Relaxed structures: Al5BN6

In Al5BN6, one Al atom in 20 (site 3 of 3) was replaced by Fe, In or Pb. All runs used one cell of 48 atoms, in which the atoms and the lattice relaxed.

Fe substituting for Al (site 3 of 3) in Al5BN6 (R3), 1 in 20, spin-polarized, relaxed in PBEsol (VASP):
{"group": "R3", "cell": {"a": 10.51, "c": 14.505}, "sites": [["Al", "3a", 0, 0, 0.8272], ["Al", "9b", 0.0003, 0.5009, 0.8278], ["Al", "9b", 0.0059, 0.1679, 0.3322], ["Al", "9b", 0.006, 0.6677, 0.3324], ["Al", "9b", 0.1613, 0.4936, 0.3319], ["Al", "9b", 0.1649, 0.0041, 0.9993], ["Al", "9b", 0.1666, 0.3335, 0.8378], ["B", "3a", 0, 0, 0.168], ["B", "9b", 0.1675, 0.3358, 0.5015], ["Fe", "3a", 0, 0, 0.502], ["N", "3a", 0, 0, 0.2818], ["N", "3a", 0, 0, 0.6364], ["N", "3a", 0, 0, 0.9548], ["N", "9b", 0, 0.5002, 0.9549], ["N", "9b", 0.0217, 0.6832, 0.464], ["N", "9b", 0.0225, 0.19, 0.4636], ["N", "9b", 0.1495, 0.0044, 0.1309], ["N", "9b", 0.1624, 0.4799, 0.464], ["N", "9b", 0.1665, 0.833, 0.9679], ["N", "9b", 0.167, 0.3343, 0.615]]}

In substituting for Al (site 3 of 3) in Al5BN6 (R3), 1 in 20, relaxed in PBEsol (VASP):
{"group": "R3", "cell": {"a": 10.547, "c": 14.591}, "sites": [["Al", "3a", 0, 0, 0.8274], ["Al", "9b", 0.0002, 0.5017, 0.5044], ["Al", "9b", 0.0039, 0.5018, 0.8271], ["Al", "9b", 0.0056, 0.1706, 0.33], ["Al", "9b", 0.0066, 0.6677, 0.3319], ["Al", "9b", 0.1604, 0.4923, 0.3358], ["Al", "9b", 0.1649, 0.0043, 0.9987], ["B", "3a", 0, 0, 0.1671], ["B", "9b", 0.1651, 0.3373, 0.5011], ["In", "3a", 0, 0, 0.5036], ["N", "3a", 0, 0, 0.2832], ["N", "3a", 0, 0, 0.6485], ["N", "3a", 0, 0, 0.9549], ["N", "9b", 0.0007, 0.4993, 0.2821], ["N", "9b", 0.001, 0.5018, 0.6335], ["N", "9b", 0.0207, 0.2008, 0.4595], ["N", "9b", 0.0222, 0.6847, 0.4634], ["N", "9b", 0.1494, 0.0062, 0.1308], ["N", "9b", 0.1623, 0.4812, 0.4662], ["N", "9b", 0.1675, 0.832, 0.2871]]}

Pb substituting for Al (site 3 of 3) in Al5BN6 (R3), 1 in 20, spin-polarized, relaxed in PBEsol (VASP):
{"group": "R3", "cell": {"a": 10.587, "c": 14.633}, "sites": [["Al", "3a", 0, 0, 0.8259], ["Al", "9b", 0.0055, 0.1718, 0.3283], ["Al", "9b", 0.006, 0.5031, 0.8264], ["Al", "9b", 0.0073, 0.6676, 0.3315], ["Al", "9b", 0.159, 0.4904, 0.3385], ["Al", "9b", 0.1642, 0.8307, 0.8377], ["Al", "9b", 0.1645, 0.0039, 0.9981], ["B", "3a", 0, 0, 0.166], ["B", "9b", 0.1639, 0.3396, 0.5012], ["N", "3a", 0, 0, 0.2838], ["N", "3a", 0, 0, 0.6609], ["N", "3a", 0, 0, 0.9545], ["N", "9b", 0.0012, 0.5031, 0.633], ["N", "9b", 0.0017, 0.4989, 0.2823], ["N", "9b", 0.0203, 0.2114, 0.4561], ["N", "9b", 0.023, 0.6854, 0.4629], ["N", "9b", 0.1488, 0.0069, 0.1307], ["N", "9b", 0.1615, 0.482, 0.4683], ["N", "9b", 0.168, 0.8312, 0.2861], ["Pb", "3a", 0, 0, 0.5053]]}
